Relaxed structures: Ta3B2

Films of Ta3B2 with (100) faces were cut to different thicknesses. Each has the bulk's composition, and bare surfaces. The in-plane lattice was held at the bulk's, and all atoms relaxed.

The (100) surface of Ta3B2 (P4/mbm), 6.2 Å film, relaxed in PBE (GPAW):
10
Lattice="6.2059 0 0 0 3.2996 0 0 0 18.2987" pbc="T T F"
Ta 4.02 1.65 6.673
B 2.522 0 7.149
Ta 0.042 0 7.441
B 3.817 0 8.372
Ta 2.012 1.65 8.77
Ta 5.115 1.65 9.528
B 0.714 0 9.927
Ta 3.145 0 10.858
B 5.625 0 11.149
Ta 0.917 1.65 11.625

The (100) surface of Ta3B2 (P4/mbm), 9.3 Å film, relaxed in PBE (GPAW):
15
Lattice="6.2059 0 0 0 3.2996 0 0 0 21.3999" pbc="T T F"
Ta 4.057 1.65 6.664
B 2.555 0 7.145
Ta 0.047 0 7.455
B 3.882 0 8.345
Ta 1.968 1.65 8.732
Ta 5.14 1.65 9.582
B 0.656 0 10.025
Ta 3.103 0 10.7
B 5.55 0 11.375
Ta 1.066 1.65 11.818
Ta 4.238 1.65 12.668
B 2.324 0 13.055
Ta 6.159 0 13.945
B 3.65 0 14.255
Ta 2.149 1.65 14.735

The (100) surface of Ta3B2 (P4/mbm), 12.4 Å film, relaxed in PBE (GPAW):
20
Lattice="6.2059 0 0 0 3.2996 0 0 0 24.5011" pbc="T T F"
Ta 4.046 1.65 6.663
B 2.548 0 7.14
Ta 0.031 0 7.459
B 3.865 0 8.349
Ta 1.965 1.65 8.73
Ta 5.128 1.65 9.583
B 0.643 0 10.017
Ta 3.097 0 10.709
B 5.521 0 11.359
Ta 1.083 1.65 11.793
Ta 4.186 1.65 12.708
B 2.418 0 13.142
Ta 6.2 0 13.792
B 3.746 0 14.485
Ta 2.025 1.65 14.918
Ta 5.068 1.65 15.771
B 0.762 0 16.152
Ta 3.133 0 17.042
B 5.651 0 17.361
Ta 0.943 1.65 17.838
